Crystal record: ZnGePSb (Cc)

ZnGePSb was derived from ZnSiPAs (Cc) by replacing As by Sb, then replacing Si by Ge.

HSE06: hybrid DFT (VASP), gave the structure
r2SCAN: meta-GGA DFT (VASP), relaxed for itself
MACE-MPA-0: machine-learned potential, relaxed for itself

Computing times, on virtual CPUs of a shared AMD EPYC server
Method | k-points | One run
HSE06 (VASP) | 3×3×3 | not given
r2SCAN (VASP) | 5×5×5 | not given
MS0 (VASP) | 5×5×5 | not given
GLLB-SC (GPAW) | 5×5×5 | 3.3 min on 2 CPUs
MACE-MPA-0 | n/a | under 1 s on 1 CPU
One run is the wall time to compute the 8-atom cell from scratch, at fixed geometry with those k-points, plus any analysis of its bands, orbitals and charges, which differs between methods. Semilocal runs correct the energies, forces and stresses of HSE06 (VASP) for a coarse k-mesh, and a single run's time leaves them out.

Spin-orbit coupling is left out of the properties listed below, though the crystal holds Sb. The formation energy's elemental references include orthorhombic P. The HSE06 k-mesh is coarse, which can put its gap about 0.05 eV off. A review of the runs doubts the band gap from LDA (Quantum ESPRESSO), as the result may owe much to the strain of another method's geometry.

Property | HSE06 | r2SCAN | MACE-MPA-0
Band gap (eV) | 1.24 | 0.79 | n/a
Formation energy (eV/atom) | −0.135 | −0.136 | −0.091
Volume per atom (Å³) | 23.95 | 23.80 | 24.37
Bulk modulus (GPa) | n/a | n/a | 61
Harmonic-mean hole mass (m_e) | n/a | 0.13 | n/a

In HSE06 the valence edge is mainly Sb p and P p. LDA in the program Quantum ESPRESSO disagrees on the band gap, giving 0.29 eV.

At 0 K, MACE-MPA-0 finds no imaginary vibration in a supercell of 64 atoms.

The crystal is monoclinic (Cc). Its primitive cell in POSCAR format:
ZnGePSb
1.0
4.1073 -4.1099 0.0215
4.1073 4.1099 0.0215
-4.0309 0 5.6535
Ge P Zn Sb
2 2 2 2
Direct
0.6353 0.4179 0.5002
0.4179 0.6353 0.0002
0.7537 0.5118 0.2497
0.5118 0.7537 0.7497
0.839 0.1349 0.9996
0.1349 0.839 0.4996
0.0117 0.2587 0.7504
0.2587 0.0117 0.2504

Zn has 2 P at 2.38 to 2.39 and 2 Sb at 2.64 to 2.65 Å; Ge has 2 P at 2.35 to 2.36 and 2 Sb at 2.62 to 2.63 Å.